Relaxed structures: PtS2

Biaxial strain was applied to PtS2 in the (0001) plane. Positive strain is tensile. The atoms and the rest of the lattice relaxed, so that the only stress is the imposed one.

PtS2 (R-3m), relaxed in rev-vdW-DF2 (Quantum ESPRESSO):
{"group": "R-3m", "cell": {"a": 3.569, "c": 31.081}, "sites": [["Pt", "6c", 0, 0, 0.0792], ["S", "6c", 0, 0, 0.2142], ["S", "6c", 0, 0, 0.3731]]}

PtS2 (R-3m), -1.2% biaxial strain in the (0001) plane, relaxed in rev-vdW-DF2 (Quantum ESPRESSO):
{"group": "R-3m", "cell": {"a": 3.526, "c": 31.661}, "sites": [["Pt", "6c", 0, 0, 0.0799], ["S", "6c", 0, 0, 0.2135], ["S", "6c", 0, 0, 0.3738]]}

PtS2 (R-3m), -1.2% biaxial strain in the (0001) plane, relaxed in r2SCAN+D3(BJ) (VASP):
{"group": "R-3m", "cell": {"a": 3.497, "c": 32.286}, "sites": [["Pt", "6c", 0, 0, 0.0812], ["S", "6c", 0, 0, 0.2131], ["S", "6c", 0, 0, 0.3759]]}

PtS2 (R-3m), -2.4% biaxial strain in the (0001) plane, relaxed in rev-vdW-DF2 (Quantum ESPRESSO):
{"group": "R-3m", "cell": {"a": 3.483, "c": 32.316}, "sites": [["Pt", "6c", 0, 0, 0.0807], ["S", "6c", 0, 0, 0.2127], ["S", "6c", 0, 0, 0.3746]]}

PtS2 (R-3m), -2.4% biaxial strain in the (0001) plane, relaxed in r2SCAN+D3(BJ) (VASP):
{"group": "R-3m", "cell": {"a": 3.454, "c": 32.865}, "sites": [["Pt", "6c", 0, 0, 0.0818], ["S", "6c", 0, 0, 0.2124], ["S", "6c", 0, 0, 0.3764]]}

PtS2 (R-3m), -3.6% biaxial strain in the (0001) plane, relaxed in rev-vdW-DF2 (Quantum ESPRESSO):
{"group": "R-3m", "cell": {"a": 3.44, "c": 32.973}, "sites": [["Pt", "6c", 0, 0, 0.0815], ["S", "6c", 0, 0, 0.212], ["S", "6c", 0, 0, 0.3753]]}

PtS2 (R-3m), -3.6% biaxial strain in the (0001) plane, relaxed in r2SCAN+D3(BJ) (VASP):
{"group": "R-3m", "cell": {"a": 3.412, "c": 33.437}, "sites": [["Pt", "6c", 0, 0, 0.0823], ["S", "6c", 0, 0, 0.2119], ["S", "6c", 0, 0, 0.3768]]}

PtS2 (R-3m), -3.6% biaxial strain in the (0001) plane, other dimensions held, relaxed in rev-vdW-DF2 (Quantum ESPRESSO):
{"group": "R-3m", "cell": {"a": 3.44, "c": 31.079}, "sites": [["Pt", "6c", 0, 0, 0.08], ["S", "6c", 0, 0, 0.2111], ["S", "6c", 0, 0, 0.372]]}

PtS2 (R-3m), -3.6% biaxial strain in the (0001) plane, other dimensions held, relaxed in r2SCAN+D3(BJ) (VASP):
{"group": "R-3m", "cell": {"a": 3.412, "c": 31.707}, "sites": [["Pt", "6c", 0, 0, 0.0813], ["S", "6c", 0, 0, 0.2109], ["S", "6c", 0, 0, 0.374]]}
